Relaxed structures: YbAs

In YbAs, one Yb atom in 16 was replaced by Ti, Y or La. All runs used one cell of 32 atoms, in which the atoms and the lattice relaxed.

YbAs (Fm-3m), relaxed in PBEsol (our DFT code):
{"group": "Fm-3m", "cell": {"a": 5.697}, "sites": [["As", "4b", 0, 0, 0.5], ["Yb", "4a", 0, 0, 0]]}

YbAs (Fm-3m), relaxed in SOGGA (VASP):
{"group": "Fm-3m", "cell": {"a": 5.626}, "sites": [["As", "4b", 0, 0, 0.5], ["Yb", "4a", 0, 0, 0]]}

YbAs (Fm-3m), relaxed in r2SCAN+D4 (our DFT code):
{"group": "Fm-3m", "cell": {"a": 5.752}, "sites": [["As", "4b", 0, 0, 0.5], ["Yb", "4a", 0, 0, 0]]}

Ti substituting for Yb in YbAs (Fm-3m), 1 in 16, relaxed in r2SCAN (our DFT code) (doubtful):
{"group": "Im-3m", "cell": {"a": 11.475}, "sites": [["As", "8c", 0.25, 0.25, 0.25], ["As", "12d", 0, 0.25, 0.5], ["As", "12e", 0, 0, 0.2345], ["Ti", "2a", 0, 0, 0], ["Yb", "6b", 0, 0, 0.5], ["Yb", "24h", 0, 0.2496, 0.2496]]}

Ti substituting for Yb in YbAs (Fm-3m), 1 in 16, relaxed in PBEsol (our DFT code):
{"group": "Im-3m", "cell": {"a": 11.32}, "sites": [["As", "8c", 0.25, 0.25, 0.25], ["As", "12d", 0, 0.25, 0.5], ["As", "12e", 0, 0, 0.2352], ["Ti", "2a", 0, 0, 0], ["Yb", "6b", 0, 0, 0.5], ["Yb", "24h", 0, 0.2495, 0.2495]]}

Ti substituting for Yb in YbAs (Fm-3m), 1 in 16, relaxed in SOGGA (VASP):
{"group": "Im-3m", "cell": {"a": 11.184}, "sites": [["As", "8c", 0.25, 0.25, 0.25], ["As", "12d", 0, 0.25, 0.5], ["As", "12e", 0, 0, 0.2403], ["Ti", "2a", 0, 0, 0], ["Yb", "6b", 0, 0, 0.5], ["Yb", "24h", 0, 0.2494, 0.2494]]}

Y substituting for Yb in YbAs (Fm-3m), 1 in 16, relaxed in r2SCAN (our DFT code) (doubtful):
{"group": "Im-3m", "cell": {"a": 11.556}, "sites": [["As", "8c", 0.25, 0.25, 0.25], ["As", "12d", 0, 0.25, 0.5], ["As", "12e", 0, 0, 0.2508], ["Y", "2a", 0, 0, 0], ["Yb", "6b", 0, 0, 0.5], ["Yb", "24h", 0, 0.2501, 0.2501]]}

Y substituting for Yb in YbAs (Fm-3m), 1 in 16, relaxed in PBEsol (our DFT code):
{"group": "Im-3m", "cell": {"a": 11.402}, "sites": [["As", "8c", 0.25, 0.25, 0.25], ["As", "12d", 0, 0.25, 0.5], ["As", "12e", 0, 0, 0.251], ["Y", "2a", 0, 0, 0], ["Yb", "6b", 0, 0, 0.5], ["Yb", "24h", 0, 0.25, 0.25]]}

Y substituting for Yb in YbAs (Fm-3m), 1 in 16, relaxed in SOGGA (VASP):
{"group": "Im-3m", "cell": {"a": 11.265}, "sites": [["As", "8c", 0.25, 0.25, 0.25], ["As", "12d", 0, 0.25, 0.5], ["As", "12e", 0, 0, 0.2518], ["Y", "2a", 0, 0, 0], ["Yb", "6b", 0, 0, 0.5], ["Yb", "24h", 0, 0.2502, 0.2502]]}

La substituting for Yb in YbAs (Fm-3m), 1 in 16, relaxed in r2SCAN (our DFT code) (doubtful):
{"group": "Im-3m", "cell": {"a": 11.614}, "sites": [["As", "8c", 0.25, 0.25, 0.25], ["As", "12d", 0, 0.25, 0.5], ["As", "12e", 0, 0, 0.2569], ["La", "2a", 0, 0, 0], ["Yb", "6b", 0, 0, 0.5], ["Yb", "24h", 0, 0.2509, 0.2509]]}

La substituting for Yb in YbAs (Fm-3m), 1 in 16, relaxed in PBEsol (our DFT code):
{"group": "Im-3m", "cell": {"a": 11.458}, "sites": [["As", "8c", 0.25, 0.25, 0.25], ["As", "12d", 0, 0.25, 0.5], ["As", "12e", 0, 0, 0.257], ["La", "2a", 0, 0, 0], ["Yb", "6b", 0, 0, 0.5], ["Yb", "24h", 0, 0.2508, 0.2508]]}

La substituting for Yb in YbAs (Fm-3m), 1 in 16, relaxed in SOGGA (VASP):
{"group": "Im-3m", "cell": {"a": 11.315}, "sites": [["As", "8c", 0.25, 0.25, 0.25], ["As", "12d", 0, 0.25, 0.5], ["As", "12e", 0, 0, 0.2567], ["La", "2a", 0, 0, 0], ["Yb", "6b", 0, 0, 0.5], ["Yb", "24h", 0, 0.251, 0.251]]}

La substituting for Yb in YbAs (Fm-3m), 1 in 16, relaxed in r2SCAN+D4 (our DFT code):
{"group": "Im-3m", "cell": {"a": 11.571}, "sites": [["As", "8c", 0.25, 0.25, 0.25], ["As", "12d", 0, 0.25, 0.5], ["As", "12e", 0, 0, 0.257], ["La", "2a", 0, 0, 0], ["Yb", "6b", 0, 0, 0.5], ["Yb", "24h", 0, 0.2509, 0.2509]]}
